Relaxed structures: Pt

In pure Pt, a fraction x of the Pt atoms was replaced by Rh. Every composition used one cell of 4 atoms, and the atoms and the lattice relaxed.

RhPt3 (Pm-3m), relaxed in rev-vdW-DF2 (CP2K):
{"group": "Pm-3m", "cell": {"a": 3.923}, "sites": [["Pt", "3c", 0, 0.5, 0.5], ["Rh", "1a", 0, 0, 0]]}

RhPt (P4/mmm), relaxed in r2SCAN+rVV10 (VASP):
{"group": "P4/mmm", "cell": {"a": 2.738, "c": 3.85}, "sites": [["Pt", "1d", 0.5, 0.5, 0.5], ["Rh", "1a", 0, 0, 0]]}

RhPt (P4/mmm), relaxed in rev-vdW-DF2 (CP2K):
{"group": "P4/mmm", "cell": {"a": 2.752, "c": 3.886}, "sites": [["Pt", "1d", 0.5, 0.5, 0.5], ["Rh", "1a", 0, 0, 0]]}

Rh3Pt (Pm-3m), relaxed in rev-vdW-DF2 (CP2K):
{"group": "Pm-3m", "cell": {"a": 3.856}, "sites": [["Pt", "1b", 0.5, 0.5, 0.5], ["Rh", "3d", 0, 0, 0.5]]}

Rh (Fm-3m), relaxed in rev-vdW-DF2 (CP2K):
{"group": "Fm-3m", "cell": {"a": 3.824}, "sites": [["Rh", "4a", 0, 0, 0]]}
